Crystal record: YScAs2O8 (I-4m2)

The starting structure is a calculated one from the Alexandria database (agm004886889).

We optimised the atoms and lattice with plane-wave HSE06 in our DFT code, keeping the symmetry. We then ran mBJ (VASP) on the result. For comparison we relaxed it with r2SCAN (our DFT code) and the machine-learned potential MACE-MPA-0.

Computing times, on virtual CPUs of a shared AMD EPYC server
Method | k-points | One run
HSE06 (our DFT code) | 6×6×6 | 72 s on 4 CPUs
r2SCAN (our DFT code) | 6×6×6 | 55 s on 1 CPU
mBJ (VASP) | 6×6×6 | not given
HISS (our DFT code) | 3×3×3 | 76 s on 1 CPU
HSE06+BSE (VASP) | 5×5×5 | not given
MACE-MPA-0 | n/a | under 1 s on 1 CPU
One run is the wall time to compute the 12-atom cell from scratch, at fixed geometry with those k-points, plus any analysis of its bands, orbitals and charges, which differs between methods. Semilocal runs correct the energies, forces and stresses of HISS (our DFT code) for a coarse k-mesh, and a single run's time leaves them out. The time of a method with +BSE in its name includes its semilocal bands and screening, but not the run whose gap it borrows.

The crystal is tetragonal (I-4m2). Its primitive cell in extended XYZ format, in Å:
12
Lattice="-3.4599 3.4599 3.0897 3.4599 -3.4599 3.0897 3.4599 3.4599 -3.0897" pbc="T T T"
O 0 1.294 4.169
O 1.294 0 2.01
O 3.46 2.166 1.08
O 2.166 3.46 -1.08
O 0 2.222 0.415
O -1.238 3.46 2.675
O 0 4.698 0.415
O 1.238 3.46 2.675
Sc 3.46 0 1.545
As 0 0 3.09
As 0 3.46 1.545
Y 0 0 0

Y has 8 O at 2.26 to 2.39 Å; Sc has 8 O at 2.22 to 2.32 Å; As has 4 O at 1.68 to 1.69 Å.

Property | Method and value
Band gap (eV) | HSE06 gives 6.02, r2SCAN gives 4.65, mBJ gives 5.18
Formation energy (eV/atom) | HSE06 gives −2.430, r2SCAN gives −2.536, MACE-MPA-0 gives −2.452
Volume per atom (Å³) | HSE06 gives 12.33, r2SCAN gives 12.34, MACE-MPA-0 gives 12.93
Bulk modulus (GPa) | MACE-MPA-0 gives 133
Harmonic-mean electron mass (m_e) | r2SCAN gives 0.567, mBJ gives 0.922
Harmonic-mean hole mass (m_e) | mBJ gives 3.42
Shear modulus (GPa) | MACE-MPA-0 gives 59

Local-orbital LDA in the program CP2K disagrees on the harmonic-mean hole mass, giving 2.45 m_e. Excitons were added by the Bethe-Salpeter equation (HSE06+BSE, in VASP), on r2SCAN bands moved rigidly to the gap of HSE06. In tests, such excitons' binding energies lay 10 to 90% above those of published calculations. The ions are held still. In a polar crystal their screening weakens the real binding, at times severalfold if it is well under 1 eV. The equation's k-mesh and limited bands can put its refractive index 5% off, or 10% near the absorption edge. HSE06's gap is often 1 to 3 eV too narrow in a wide-gap crystal, and about 1 eV in a thin film, which puts the excitons too low by as much, and an index up to 15% too high. In HSE06+BSE, the lowest direct exciton's binding energy is 0.95 eV and the mean refractive index at 589 nm is 1.93. The binding energy counts from the smallest direct gap, and that exciton is dark or weak.

At 0 K, HSE06 finds no imaginary vibration at the zone centre.